Relaxed structures: SnPtS2Te2

A uniaxial stress strained SnPtS2Te2 along [010]. Positive strain is tensile. Indices refer to the conventional cell of the ordered crystal (Imm2). The atoms and the rest of the lattice relaxed, so that the only stress is the imposed one.

SnPtS2Te2 (Imm2), relaxed in PBEsol (VASP):
{"group": "Imm2", "cell": {"a": 7.524, "b": 7.773, "c": 10.525}, "sites": [["Pt", "4c", 0.2416, 0.5, 0.8789], ["S", "4c", 0.2435, 0, 0.6138], ["S", "4d", 0, 0.292, 0.8782], ["Sn", "4d", 0, 0.2329, 0.6364], ["Te", "4c", 0.2262, 0, 0.1281], ["Te", "4d", 0, 0.2318, 0.3645]]}

SnPtS2Te2 (Imm2), -2% uniaxial strain along [010], relaxed in r2SCAN (VASP):
{"group": "Imm2", "cell": {"a": 7.683, "b": 7.685, "c": 10.73}, "sites": [["Pt", "4c", 0.2419, 0.5, 0.8784], ["S", "4c", 0.2382, 0, 0.6124], ["S", "4d", 0, 0.2895, 0.8745], ["Sn", "4d", 0, 0.2357, 0.6355], ["Te", "4c", 0.2316, 0, 0.1314], ["Te", "4d", 0, 0.2319, 0.3677]]}

SnPtS2Te2 (Imm2), -2% uniaxial strain along [010], relaxed in PBEsol (VASP):
{"group": "Imm2", "cell": {"a": 7.563, "b": 7.618, "c": 10.584}, "sites": [["Pt", "4c", 0.2417, 0.5, 0.8792], ["S", "4c", 0.2433, 0, 0.6127], ["S", "4d", 0, 0.2888, 0.8771], ["Sn", "4d", 0, 0.2348, 0.6361], ["Te", "4c", 0.2242, 0, 0.1296], ["Te", "4d", 0, 0.2358, 0.3654]]}

SnPtS2Te2 (Imm2), -1% uniaxial strain along [010], relaxed in r2SCAN (VASP):
{"group": "Imm2", "cell": {"a": 7.673, "b": 7.764, "c": 10.693}, "sites": [["Pt", "4c", 0.2419, 0.5, 0.8784], ["S", "4c", 0.2378, 0, 0.6131], ["S", "4d", 0, 0.2914, 0.8751], ["Sn", "4d", 0, 0.2352, 0.6357], ["Te", "4c", 0.2327, 0, 0.1305], ["Te", "4d", 0, 0.2297, 0.3672]]}

SnPtS2Te2 (Imm2), -1% uniaxial strain along [010], relaxed in PBEsol (VASP):
{"group": "Imm2", "cell": {"a": 7.544, "b": 7.695, "c": 10.555}, "sites": [["Pt", "4c", 0.2417, 0.5, 0.879], ["S", "4c", 0.2433, 0, 0.6133], ["S", "4d", 0, 0.2904, 0.8777], ["Sn", "4d", 0, 0.2339, 0.6362], ["Te", "4c", 0.2252, 0, 0.1289], ["Te", "4d", 0, 0.2338, 0.3649]]}

SnPtS2Te2 (Imm2), +1% uniaxial strain along [010], relaxed in r2SCAN (VASP):
{"group": "Imm2", "cell": {"a": 7.653, "b": 7.921, "c": 10.614}, "sites": [["Pt", "4c", 0.2418, 0, 0.8783], ["S", "4c", 0.2372, 0.5, 0.6147], ["S", "4d", 0, 0.2051, 0.8764], ["Sn", "4d", 0, 0.266, 0.636], ["Te", "4c", 0.2348, 0.5, 0.1286], ["Te", "4d", 0, 0.2747, 0.3661]]}

SnPtS2Te2 (Imm2), +1% uniaxial strain along [010], relaxed in PBEsol (VASP):
{"group": "Imm2", "cell": {"a": 7.505, "b": 7.851, "c": 10.494}, "sites": [["Pt", "4c", 0.2415, 0, 0.8788], ["S", "4c", 0.2436, 0.5, 0.6144], ["S", "4d", 0, 0.2065, 0.8788], ["Sn", "4d", 0, 0.268, 0.6366], ["Te", "4c", 0.2271, 0.5, 0.1274], ["Te", "4d", 0, 0.2701, 0.364]]}

SnPtS2Te2 (Imm2), +2% uniaxial strain along [010], relaxed in r2SCAN (VASP):
{"group": "Imm2", "cell": {"a": 7.642, "b": 7.999, "c": 10.574}, "sites": [["Pt", "4c", 0.2417, 0.5, 0.8782], ["S", "4c", 0.2369, 0, 0.6155], ["S", "4d", 0, 0.2966, 0.877], ["Sn", "4d", 0, 0.2334, 0.6362], ["Te", "4c", 0.2358, 0, 0.1276], ["Te", "4d", 0, 0.2232, 0.3655]]}

SnPtS2Te2 (Imm2), +2% uniaxial strain along [010], relaxed in PBEsol (VASP):
{"group": "Imm2", "cell": {"a": 7.485, "b": 7.929, "c": 10.463}, "sites": [["Pt", "4c", 0.2414, 0.5, 0.8787], ["S", "4c", 0.2437, 0, 0.615], ["S", "4d", 0, 0.295, 0.8794], ["Sn", "4d", 0, 0.2312, 0.6368], ["Te", "4c", 0.228, 0, 0.1266], ["Te", "4d", 0, 0.2279, 0.3635]]}

SnPtS2Te2 (Imm2), +2% uniaxial strain along [010], other dimensions held, relaxed in r2SCAN (VASP):
{"group": "Imm2", "cell": {"a": 7.664, "b": 7.999, "c": 10.651}, "sites": [["Pt", "4c", 0.2417, 0.5, 0.8782], ["S", "4c", 0.2364, 0, 0.6142], ["S", "4d", 0, 0.2969, 0.8759], ["Sn", "4d", 0, 0.2337, 0.6359], ["Te", "4c", 0.236, 0, 0.1293], ["Te", "4d", 0, 0.223, 0.3666]]}

SnPtS2Te2 (Imm2), +2% uniaxial strain along [010], other dimensions held, relaxed in PBEsol (VASP):
{"group": "Imm2", "cell": {"a": 7.524, "b": 7.929, "c": 10.525}, "sites": [["Pt", "4c", 0.2413, 0, 0.8788], ["S", "4c", 0.2425, 0.5, 0.6139], ["S", "4d", 0, 0.2042, 0.8784], ["Sn", "4d", 0, 0.2682, 0.6364], ["Te", "4c", 0.2288, 0.5, 0.128], ["Te", "4d", 0, 0.273, 0.3645]]}
